Orthorhombic IrPtNi6Al8 from first principles

This crystal was built from PtNi3Al4 (Cmmm; itself made from NiAl by substitution) by replacing 50% of the Pt by Ir in an ordered pattern.

Method
Structure relaxed by PBEsol in the program VASP. Relaxed separately: the machine-learned potential MACE-MPA-0.

Computing times, on virtual CPUs of a shared server
Method | k-points | One run
PBEsol (VASP) | 5×6×6 | 3.5 min on 2 CPUs
r2SCAN (VASP) | 5×6×6 | 4.6 min on 6 CPUs
MACE-MPA-0 | n/a | under 1 s on 1 CPU
One run is the wall time to compute the 16-atom cell from scratch, at fixed geometry with those k-points, plus any analysis of its bands, orbitals and charges, which differs between methods.

The density of states is a broadened average over interpolated bands, and can be 20% or more from the value at the Fermi level itself. The properties listed below are for a state with no moment on Ni.

Structure
The crystal is orthorhombic, Cmmm (No. 65), with a = 5.821 Å, b = 11.771 Å, c = 5.738 Å. Its sites are Al 16r (0.237, 0.1297, 0.248); Ni 4i (0, 0.2577, 0), 4j (0, 0.2538, 1/2), 2a (0, 0, 0), 2d (0, 0, 1/2); Ir 2b (0, 1/2, 0); Pt 2c (0, 1/2, 1/2).

Properties
Property | PBEsol | MACE-MPA-0
Formation energy (eV/atom) | −0.740 | −0.723
Volume per atom (Å³) | 12.28 | 12.59
Bulk modulus (GPa) | n/a | 181
Density of states within 0.4 eV of E_F (states/eV per atom) | 0.41 | n/a

It has no band gap in PBEsol.

Stability
At 0 K, MACE-MPA-0 finds no imaginary vibration at the zone centre. Its PBEsol energy of mixing from PtNi3Al4 and IrNi3Al4 in the C2/m structure is +4 meV/atom.